Relaxed structures: TiFe2Al

Superlattices of TiFe2Al and TiFe2Ga were built with (110) interfaces. Each has n planes of Al and then n of Ga, and n was varied. Each stands free: its atoms and lattice relaxed, so the two kinds of layer share one in-plane lattice. The two pure crystals are given unstrained, in the same structure.

Ti2Fe4AlGa (P4/mmm), 1 + 1 superlattice, spin-polarized, relaxed in r2SCAN (our DFT code):
{"group": "P4/mmm", "cell": {"a": 4.138, "c": 5.696}, "sites": [["Al", "1c", 0.5, 0.5, 0], ["Fe", "4i", 0, 0.5, 0.2475], ["Ga", "1a", 0, 0, 0], ["Ti", "1b", 0, 0, 0.5], ["Ti", "1d", 0.5, 0.5, 0.5]]}

Ti2Fe4AlGa (Pmma), 2 + 2 superlattice, spin-polarized, relaxed in r2SCAN (our DFT code) (doubtful):
{"group": "Pmma", "cell": {"a": 4.208, "b": 5.676, "c": 8.417}, "sites": [["Al", "2e", 0.25, 0, 0.8859], ["Fe", "4k", 0.25, 0.2325, 0.6256], ["Fe", "4k", 0.25, 0.2521, 0.1239], ["Ga", "2e", 0.25, 0, 0.362], ["Ti", "2f", 0.25, 0.5, 0.3708], ["Ti", "2f", 0.25, 0.5, 0.8802]]}

TiFe2Ga (P4/mmm), spin-polarized, relaxed in PBEsol (VASP):
{"group": "P4/mmm", "cell": {"a": 2.915, "c": 5.634}, "sites": [["Fe", "2h", 0.5, 0.5, 0.2469], ["Ga", "1a", 0, 0, 0], ["Ti", "1b", 0, 0, 0.5]]}

TiFe2Ga (P4/mmm), spin-polarized, relaxed in r2SCAN (our DFT code) (doubtful):
{"group": "P4/mmm", "cell": {"a": 3.115, "c": 5.44}, "sites": [["Fe", "2h", 0.5, 0.5, 0.2359], ["Ga", "1a", 0, 0, 0], ["Ti", "1b", 0, 0, 0.5]]}
